Relaxed structures: RbLiF2

A uniaxial stress strained RbLiF2 along [100]. Positive strain is tensile. The atoms and the rest of the lattice relaxed, so that the only stress is the imposed one.

RbLiF2 (C2/c), -1% uniaxial strain along [100], relaxed in PBEsol (Quantum ESPRESSO):
{"group": "C2/c", "cell": {"a": 5.729, "b": 11.136, "c": 7.808, "beta": 96.45}, "sites": [["F", "4e", 0, 0.1103, 0.75], ["F", "4e", 0, 0.3098, 0.25], ["F", "8f", 0.2069, 0.3613, 0.9159], ["Li", "8f", 0.2416, 0.1984, 0.8606], ["Rb", "8f", 0.2315, 0.0906, 0.4317]]}

RbLiF2 (C2/c), +1% uniaxial strain along [100], relaxed in PBEsol (Quantum ESPRESSO):
{"group": "C2/c", "cell": {"a": 5.845, "b": 11.085, "c": 7.757, "beta": 96.3}, "sites": [["F", "4e", 0, 0.1123, 0.75], ["F", "4e", 0, 0.3101, 0.25], ["F", "8f", 0.2054, 0.3619, 0.9156], ["Li", "8f", 0.2426, 0.1985, 0.86], ["Rb", "8f", 0.2336, 0.0902, 0.4319]]}

RbLiF2 (C2/c), +2% uniaxial strain along [100], relaxed in PBEsol (Quantum ESPRESSO):
{"group": "C2/c", "cell": {"a": 5.903, "b": 11.064, "c": 7.733, "beta": 96.25}, "sites": [["F", "4e", 0, 0.1132, 0.75], ["F", "4e", 0, 0.3099, 0.25], ["F", "8f", 0.2045, 0.3621, 0.9155], ["Li", "8f", 0.243, 0.1986, 0.8596], ["Rb", "8f", 0.2346, 0.0901, 0.4321]]}

RbLiF2 (C2/c), +2% uniaxial strain along [100], other dimensions held, relaxed in PBEsol (Quantum ESPRESSO):
{"group": "C2/c", "cell": {"a": 5.903, "b": 11.109, "c": 7.784, "beta": 96.49}, "sites": [["F", "4e", 0, 0.1133, 0.75], ["F", "4e", 0, 0.3085, 0.25], ["F", "8f", 0.2043, 0.362, 0.9163], ["Li", "8f", 0.2432, 0.1989, 0.8597], ["Rb", "8f", 0.2342, 0.09, 0.4317]]}
